Relaxed structures: Zr

Hydrostatic pressure was applied to Zr. The atoms and the lattice relaxed at each pressure.

Zr (Im-3m), unstable to distortion according to a learned potential, relaxed in rSCAN (VASP):
{"group": "Im-3m", "cell": {"a": 3.573}, "sites": [["Zr", "2a", 0, 0, 0]]}

Zr (Im-3m), at 0.5 GPa, relaxed in r2SCAN (VASP):
{"group": "Im-3m", "cell": {"a": 3.573}, "sites": [["Zr", "2a", 0, 0, 0]]}

Zr (Im-3m), at 0.5 GPa, relaxed in PBE (ABINIT):
{"group": "Im-3m", "cell": {"a": 3.569}, "sites": [["Zr", "2a", 0, 0, 0]]}

Zr (Im-3m), at 0.5 GPa, relaxed in rSCAN (VASP):
{"group": "Im-3m", "cell": {"a": 3.566}, "sites": [["Zr", "2a", 0, 0, 0]]}

Zr (Im-3m), at 1 GPa, relaxed in r2SCAN (VASP):
{"group": "Im-3m", "cell": {"a": 3.566}, "sites": [["Zr", "2a", 0, 0, 0]]}

Zr (Im-3m), at 1 GPa, relaxed in PBE (ABINIT):
{"group": "Im-3m", "cell": {"a": 3.563}, "sites": [["Zr", "2a", 0, 0, 0]]}

Zr (Im-3m), at 1 GPa, relaxed in rSCAN (VASP):
{"group": "Im-3m", "cell": {"a": 3.56}, "sites": [["Zr", "2a", 0, 0, 0]]}

Zr (Im-3m), at 1.5 GPa, relaxed in r2SCAN (VASP):
{"group": "Im-3m", "cell": {"a": 3.56}, "sites": [["Zr", "2a", 0, 0, 0]]}

Zr (Im-3m), at 1.5 GPa, relaxed in PBE (ABINIT):
{"group": "Im-3m", "cell": {"a": 3.556}, "sites": [["Zr", "2a", 0, 0, 0]]}

Zr (Im-3m), at 1.5 GPa, relaxed in rSCAN (VASP):
{"group": "Im-3m", "cell": {"a": 3.553}, "sites": [["Zr", "2a", 0, 0, 0]]}
